Relaxed structures: BaZnAsF

The amount of O in BaZnAsF was varied, by putting it in place of one F atom in cells of 32 and 16 atoms. In each cell the atoms and the lattice relaxed.

BaZnAsF (P4/nmm), relaxed in PBEsol (Quantum ESPRESSO):
{"group": "P4/nmm", "origin": 2, "cell": {"a": 4.202, "c": 9.43}, "sites": [["As", "2c", 0.25, 0.25, 0.3424], ["Ba", "2c", 0.25, 0.25, 0.8348], ["F", "2a", 0.25, 0.75, 0], ["Zn", "2b", 0.25, 0.75, 0.5]]}

O substituting for F in BaZnAsF (P4/nmm), 12.5% O, relaxed in PBEsol (Quantum ESPRESSO):
{"group": "I-4m2", "cell": {"a": 8.367, "c": 19.215}, "sites": [["As", "8i", 0, 0.2503, 0.8273], ["As", "8i", 0, 0.251, 0.3276], ["Ba", "8i", 0, 0.241, 0.0751], ["Ba", "8i", 0, 0.2478, 0.583], ["F", "2b", 0, 0, 0.5], ["F", "4f", 0, 0.5, 0.5046], ["F", "8g", 0.2416, 0.2416, 0.5], ["O", "2a", 0, 0, 0], ["Zn", "2c", 0, 0.5, 0.25], ["Zn", "2d", 0, 0.5, 0.75], ["Zn", "4e", 0, 0, 0.2503], ["Zn", "8h", 0.2494, 0.2506, 0.25]]}

O substituting for F in BaZnAsF (P4/nmm), 25% O, relaxed in PBEsol (Quantum ESPRESSO):
{"group": "I-42m", "cell": {"a": 5.902, "c": 19.568}, "sites": [["As", "8i", 0.2477, 0.2477, 0.3263], ["Ba", "8i", 0.2388, 0.2388, 0.0753], ["F", "2b", 0, 0, 0.5], ["F", "4c", 0, 0.5, 0], ["O", "2a", 0, 0, 0], ["Zn", "4d", 0, 0.5, 0.25], ["Zn", "4e", 0, 0, 0.249]]}

O substituting for F in BaZnAsF (P4/nmm), 25% O, relaxed in r2SCAN (GPAW):
{"group": "I-42m", "cell": {"a": 5.955, "c": 19.821}, "sites": [["As", "8i", 0.2482, 0.2482, 0.3243], ["Ba", "8i", 0.2389, 0.2389, 0.0749], ["F", "2b", 0, 0, 0.5], ["F", "4c", 0, 0.5, 0], ["O", "2a", 0, 0, 0], ["Zn", "4d", 0, 0.5, 0.25], ["Zn", "4e", 0, 0, 0.2493]]}
